Relaxed structures: Ga4PAs2Sb

One point defect at a time was put into Ga4PAs2Sb: Ga vacancy (next to 3 As and 1 Sb); Sb-on-As antisite (site 1 of 2); Sb vacancy. The perfect cell has 32 atoms. Its lattice was held, and the atoms relaxed.

A neutral Ga vacancy (next to 3 As and 1 Sb) in Ga4PAs2Sb (Pm), 32-atom cell, relaxed in r2SCAN:
31
Lattice="4.6765 0 6.623 -7.019 8.1097 0.0024 -7.019 -8.1097 0.0024" pbc="T T T"
Ga -3.611 -2.083 0.003
Ga -10.63 -1.972 0.006
Sb -1.917 2.027 0.647
As -4.806 -4.114 0.814
Sb -8.141 -1.97 0.835
As -11.825 0.059 0.816
Sb -8.139 2.027 0.824
Sb -8.141 6.025 0.835
As -4.427 0.063 0.879
As -4.427 3.991 0.879
Ga -4.69 -8.042 3.327
Ga -4.69 -4.122 3.327
Ga -1.187 2.027 3.326
Ga -4.6 -0.031 3.369
Ga -8.204 2.027 3.433
Ga -4.6 4.086 3.369
Ga -8.198 -2.017 3.454
Ga -1.179 -2.038 3.451
P -2.363 -4.07 4.112
P -9.382 0.016 4.114
As -5.816 2.027 4.139
As -5.83 -2.041 4.174
As 1.189 -2.014 4.171
P -2.281 -0.001 4.166
As 1.163 2.027 4.238
P -2.281 4.056 4.166
Ga -2.433 -8 6.483
Ga -2.433 -4.164 6.483
Ga -2.016 0.051 6.519
Ga -2.016 4.004 6.519
Ga -5.936 2.027 6.58

A neutral Ga vacancy (next to 3 As and 1 Sb) in Ga4PAs2Sb (Pm), 32-atom cell, relaxed in PBEsol:
31
Lattice="4.6741 0 6.6116 -7.0118 8.0872 0 -7.0118 -8.0872 0" pbc="T T T"
Ga -3.614 -2.071 0.007
Ga -10.626 -1.972 0.007
Sb -1.996 2.022 0.61
As -4.803 -4.102 0.826
Sb -8.132 -1.976 0.824
As -11.815 0.059 0.826
Sb -8.127 2.022 0.818
Sb -8.132 6.02 0.824
As -4.412 0.09 0.869
As -4.412 3.953 0.869
Ga -4.679 -8.012 3.336
Ga -4.679 -4.119 3.336
Ga -1.175 2.022 3.293
Ga -8.187 -2.014 3.44
Ga -1.175 -2.03 3.44
Ga -4.594 -0.032 3.359
Ga -8.191 2.022 3.424
Ga -4.594 4.075 3.359
P -2.354 -4.059 4.102
P -9.365 0.015 4.102
P -2.277 0.002 4.144
As -5.807 2.022 4.131
P -2.277 4.042 4.144
As -5.821 -2.037 4.165
As 1.191 -2.006 4.165
As 1.167 2.022 4.292
Ga -2.424 -7.944 6.472
Ga -2.424 -4.187 6.472
Ga -2.004 0.046 6.492
Ga -2.004 3.997 6.492
Ga -5.926 2.022 6.571

A neutral Sb-on-As antisite (site 1 of 2) in Ga4PAs2Sb (Pm), 32-atom cell, relaxed in r2SCAN:
32
Lattice="4.6765 0 6.623 -7.019 8.1097 0.0024 -7.019 -8.1097 0.0024" pbc="T T T"
As -4.679 -4.056 0.835
Sb -8.149 -2.047 0.829
Sb -1.201 -2.042 0.837
Sb -11.69 0 0.83
As -4.69 0 0.839
Sb -8.149 2.047 0.829
Sb -1.201 2.042 0.837
As -4.679 4.056 0.835
Ga -4.641 -4.075 3.332
Ga -4.642 0 3.339
Ga -4.641 4.075 3.332
Ga -8.235 -2.032 3.427
Ga -1.209 -2.025 3.432
Ga 2.36 0 3.446
Ga -8.235 2.032 3.427
Ga -1.209 2.025 3.432
P -2.336 -4.057 4.142
As -5.843 -2.046 4.106
P -9.366 0 4.139
P -2.338 0 4.143
As -5.843 2.046 4.106
P -2.336 4.057 4.142
As 1.152 -2.037 4.183
As 1.152 2.037 4.183
Ga -2.24 -4.079 6.507
Ga -5.861 -2.131 6.534
Ga -9.389 0 6.477
Ga -2.259 0 6.507
Ga -5.861 2.131 6.534
Ga -2.24 4.079 6.507
Ga 1.053 -2.033 6.62
Ga 1.053 2.033 6.62

A neutral Sb-on-As antisite (site 1 of 2) in Ga4PAs2Sb (Pm), 32-atom cell, relaxed in PBEsol:
32
Lattice="4.6741 0 6.6116 -7.0118 8.0872 0 -7.0118 -8.0872 0" pbc="T T T"
As -4.676 -4.049 0.835
Sb -8.144 -2.043 0.831
Sb -1.206 -2.037 0.841
Sb -11.676 0 0.828
As -4.687 0 0.838
Sb -8.144 2.043 0.831
Sb -1.206 2.037 0.841
As -4.676 4.049 0.835
Ga -4.632 -4.065 3.327
Ga -4.634 0 3.333
Ga -4.632 4.065 3.327
Ga -8.227 -2.026 3.426
Ga -1.207 -2.019 3.433
Ga 2.361 0 3.446
Ga -8.227 2.026 3.426
Ga -1.207 2.019 3.433
P -2.334 -4.045 4.13
As -5.837 -2.04 4.089
P -9.356 0 4.124
P -2.336 0 4.131
As -5.837 2.04 4.089
P -2.334 4.045 4.13
As 1.152 -2.032 4.172
As 1.152 2.032 4.172
Ga -2.229 -4.07 6.487
Ga -5.849 -2.124 6.511
Ga -9.371 0 6.456
Ga -2.249 0 6.487
Ga -5.849 2.124 6.511
Ga -2.229 4.07 6.487
Ga 1.052 -2.028 6.602
Ga 1.052 2.028 6.602

A neutral Sb vacancy in Ga4PAs2Sb (Pm), 32-atom cell, spin-polarized, relaxed in r2SCAN:
31
Lattice="4.6765 0 6.623 -7.019 8.1097 0.0024 -7.019 -8.1097 0.0024" pbc="T T T"
Ga -10.393 2.027 0.017
Sb -8.134 -6.082 0.778
As -4.615 -4.061 0.831
Sb -8.148 -1.756 0.792
As -11.634 0.006 0.833
As -4.752 0.051 0.801
As -4.752 4.004 0.801
Sb -8.148 5.811 0.792
Ga -4.67 -4.061 3.336
Ga -4.639 -0.005 3.286
Ga 2.349 0.006 3.333
Ga -4.639 4.06 3.286
Ga -8.229 -2.062 3.406
Ga -1.21 -1.992 3.403
Ga -1.232 2.027 3.359
Ga -8.233 2.027 3.701
P -2.347 -4.025 4.143
As -5.858 -2.027 4.146
As 1.161 -2.027 4.143
P -9.366 -0.03 4.145
P -2.368 0.051 4.142
As -5.826 2.027 4.135
As 1.142 2.027 4.14
P -2.368 4.004 4.142
Ga -2.225 -3.943 6.535
Ga -9.244 -0.112 6.537
Ga -2.399 0.636 6.53
Ga -2.399 3.418 6.53
Ga -5.937 -2.066 6.605
Ga 1.082 -1.989 6.602
Ga 1.116 2.027 6.601

A neutral Sb vacancy in Ga4PAs2Sb (Pm), 32-atom cell, spin-polarized, relaxed in PBEsol:
31
Lattice="4.6741 0 6.6116 -7.0118 8.0872 0 -7.0118 -8.0872 0" pbc="T T T"
Sb -8.13 -6.065 0.775
As -4.594 -4.045 0.833
Sb -8.133 -1.755 0.785
As -11.606 0.001 0.833
As -4.77 0.052 0.792
As -4.77 3.991 0.792
Sb -8.133 5.798 0.785
Ga -4.655 -8.076 3.337
Ga -4.655 -4.055 3.337
Ga -4.622 -0.015 3.273
Ga -4.622 4.058 3.273
Ga -8.216 -2.065 3.4
Ga -1.204 -1.979 3.4
Ga -1.231 2.022 3.36
Ga -8.219 2.022 3.718
P -2.337 -4.008 4.132
As -5.846 -2.024 4.131
As 1.166 -2.019 4.131
P -9.349 -0.035 4.132
P -2.365 0.05 4.139
As -5.801 2.022 4.111
As 1.14 2.022 4.134
P -2.365 3.994 4.139
Ga -2.207 -3.939 6.518
Ga -9.219 -0.105 6.517
Ga -2.426 0.642 6.52
Ga -2.426 3.402 6.52
Ga -5.923 -2.077 6.584
Ga 1.088 -1.967 6.584
Ga -5.746 2.022 6.599
Ga 1.108 2.022 6.589
